Crystal record: Ba3SrPd4Ag2 (C2)

This crystal was built from Sr2Pd2Ag (Immm) by replacing 75% of the Sr by Ba in an ordered pattern.

Method
We optimised the atoms and lattice with plane-wave r2SCAN in our DFT code, keeping the symmetry. For comparison we relaxed it with PBEsol (our DFT code), the machine-learned potential PET-OMAD-S and GAM (VASP).

Computing times, on virtual CPUs of a shared AMD EPYC server
Method | k-points | One run
r2SCAN (our DFT code) | 6×6×4 | 3.2 min on 1 CPU
PBEsol (our DFT code) | 6×6×4 | 91 s on 1 CPU
GAM (VASP) | 6×6×4 | not given
PET-OMAD-S | n/a | under 1 s on 1 CPU
One run is the wall time to compute the 10-atom cell from scratch, at fixed geometry with those k-points, plus any analysis of its bands, orbitals and charges, which differs between methods.

GAM is a nonseparable gradient functional of the Minnesota family, made for molecules, including those with transition metals. The density of states is a broadened average over interpolated bands, and can be 20% or more from the value at the Fermi level itself.

Properties
Property | r2SCAN | PBEsol | PET-OMAD-S | GAM
Formation energy (eV/atom) | −0.516 | −0.469 | −0.451 | −0.319
Volume per atom (Å³) | 26.24 | 25.10 | 25.08 | 29.56
Bulk modulus (GPa) | n/a | 56 | 52 | n/a
Density of states within 0.4 eV of E_F (states/eV per atom) | 0.40 | 0.44 | n/a | 0.48
Shear modulus (GPa) | n/a | 20 | 21 | n/a
Debye temperature from elasticity (K) | n/a | 188 | 188 | n/a

It has no band gap in r2SCAN.

Stability
At 0 K, r2SCAN finds no imaginary vibration at the zone centre. Its r2SCAN energy of mixing from Sr2Pd2Ag and Ba2Pd2Ag in the Immm structure is +4 meV/atom.

Structure
The crystal is monoclinic (C2). Its primitive cell in POSCAR format:
Ba3SrPd4Ag2
1.0
2.914 -2.4074 4.6779
-2.914 2.4074 4.6779
-5.8259 -4.8124 0
Ba Sr Pd Ag
3 1 4 2
Direct
0.6957 0.6957 0
0.1991 0.1991 0.5
0.3023 0.3023 0
0.8056 0.8056 0.5
0.1219 0.8704 0.8698
0.6311 0.3742 0.3753
0.3742 0.6311 0.6247
0.8704 0.1219 0.1302
0.7501 0.2493 0.7483
0.2493 0.7501 0.2517